Relaxed structures: InBP2

In InBP2, every P atom was replaced by As or Sb. Each began in the structure of InBP2, and the atoms and the lattice relaxed within its symmetry.

InBP2 (P3m1), relaxed in SOGGA11 (VASP):
{"group": "P3m1", "cell": {"a": 3.594, "c": 12.805}, "sites": [["B", "1a", 0, 0, 0.9781], ["B", "1b", "1/3", "2/3", 0.7774], ["In", "1a", 0, 0, 0.5346], ["In", "1b", "1/3", "2/3", 0.2346], ["P", "1a", 0, 0, 0.1304], ["P", "1a", 0, 0, 0.7339], ["P", "1b", "1/3", "2/3", 0.4292], ["P", "1b", "1/3", "2/3", 0.9318]]}

InBAs2 (P3m1), relaxed in r2SCAN (VASP):
{"group": "P3m1", "cell": {"a": 3.815, "c": 13.107}, "sites": [["As", "1a", 0, 0, 0.1414], ["As", "1a", 0, 0, 0.7255], ["As", "1b", "1/3", "2/3", 0.4311], ["As", "1b", "1/3", "2/3", 0.934], ["B", "1a", 0, 0, 0.9835], ["B", "1b", "1/3", "2/3", 0.7738], ["In", "1a", 0, 0, 0.5254], ["In", "1b", "1/3", "2/3", 0.2353]]}

InBAs2 (P3m1), relaxed in PBEsol (VASP):
{"group": "P3m1", "cell": {"a": 3.775, "c": 13.118}, "sites": [["As", "1a", 0, 0, 0.1389], ["As", "1a", 0, 0, 0.7279], ["As", "1b", "1/3", "2/3", 0.4308], ["As", "1b", "1/3", "2/3", 0.9335], ["B", "1a", 0, 0, 0.981], ["B", "1b", "1/3", "2/3", 0.7737], ["In", "1a", 0, 0, 0.5285], ["In", "1b", "1/3", "2/3", 0.2358]]}

InBAs2 (P3m1), relaxed in SOGGA11 (VASP):
{"group": "P3m1", "cell": {"a": 3.746, "c": 13.363}, "sites": [["As", "1a", 0, 0, 0.1327], ["As", "1a", 0, 0, 0.7322], ["As", "1b", "1/3", "2/3", 0.4297], ["As", "1b", "1/3", "2/3", 0.9322], ["B", "1a", 0, 0, 0.9777], ["B", "1b", "1/3", "2/3", 0.7756], ["In", "1a", 0, 0, 0.534], ["In", "1b", "1/3", "2/3", 0.2359]]}

InBSb2 (P3m1), unstable to distortion according to a learned potential, relaxed in r2SCAN (VASP):
{"group": "P3m1", "cell": {"a": 3.703, "c": 16.921}, "sites": [["B", "1a", 0, 0, 0.9593], ["B", "1b", "1/3", "2/3", 0.7771], ["In", "1a", 0, 0, 0.5646], ["In", "1b", "1/3", "2/3", 0.2552], ["Sb", "1a", 0, 0, 0.0934], ["Sb", "1a", 0, 0, 0.7322], ["Sb", "1b", "1/3", "2/3", 0.4545], ["Sb", "1b", "1/3", "2/3", 0.9137]]}

InBSb2 (P3m1), unstable to distortion according to a learned potential, relaxed in PBEsol (VASP):
{"group": "P3m1", "cell": {"a": 3.629, "c": 16.833}, "sites": [["B", "1a", 0, 0, 0.9627], ["B", "1b", "1/3", "2/3", 0.7799], ["In", "1a", 0, 0, 0.5639], ["In", "1b", "1/3", "2/3", 0.2544], ["Sb", "1a", 0, 0, 0.0969], ["Sb", "1a", 0, 0, 0.7341], ["Sb", "1b", "1/3", "2/3", 0.4419], ["Sb", "1b", "1/3", "2/3", 0.9162]]}

InBSb2 (P3m1), unstable to distortion according to a learned potential, relaxed in SOGGA11 (VASP):
{"group": "P3m1", "cell": {"a": 3.618, "c": 17.067}, "sites": [["B", "1a", 0, 0, 0.9639], ["B", "1b", "1/3", "2/3", 0.7821], ["In", "1a", 0, 0, 0.5643], ["In", "1b", "1/3", "2/3", 0.2548], ["Sb", "1a", 0, 0, 0.0974], ["Sb", "1a", 0, 0, 0.7356], ["Sb", "1b", "1/3", "2/3", 0.4351], ["Sb", "1b", "1/3", "2/3", 0.9169]]}

InBAs2 (P3m1), held on the lattice of InBP2, relaxed in r2SCAN (VASP):
{"group": "P3m1", "cell": {"a": 3.646, "c": 12.613}, "sites": [["As", "1a", 0, 0, 0.1385], ["As", "1a", 0, 0, 0.7277], ["As", "1b", "1/3", "2/3", 0.4307], ["As", "1b", "1/3", "2/3", 0.9333], ["B", "1a", 0, 0, 0.9799], ["B", "1b", "1/3", "2/3", 0.7719], ["In", "1a", 0, 0, 0.5302], ["In", "1b", "1/3", "2/3", 0.2378]]}

InBAs2 (P3m1), held on the lattice of InBP2, relaxed in PBEsol (VASP):
{"group": "P3m1", "cell": {"a": 3.604, "c": 12.594}, "sites": [["As", "1a", 0, 0, 0.1356], ["As", "1a", 0, 0, 0.7307], ["As", "1b", "1/3", "2/3", 0.4305], ["As", "1b", "1/3", "2/3", 0.9328], ["B", "1a", 0, 0, 0.9769], ["B", "1b", "1/3", "2/3", 0.7716], ["In", "1a", 0, 0, 0.5338], ["In", "1b", "1/3", "2/3", 0.2382]]}

InBAs2 (P3m1), held on the lattice of InBP2, relaxed in SOGGA11 (VASP):
{"group": "P3m1", "cell": {"a": 3.594, "c": 12.806}, "sites": [["As", "1a", 0, 0, 0.131], ["As", "1a", 0, 0, 0.7337], ["As", "1b", "1/3", "2/3", 0.4295], ["As", "1b", "1/3", "2/3", 0.932], ["B", "1a", 0, 0, 0.9748], ["B", "1b", "1/3", "2/3", 0.7733], ["In", "1a", 0, 0, 0.5375], ["In", "1b", "1/3", "2/3", 0.2381]]}
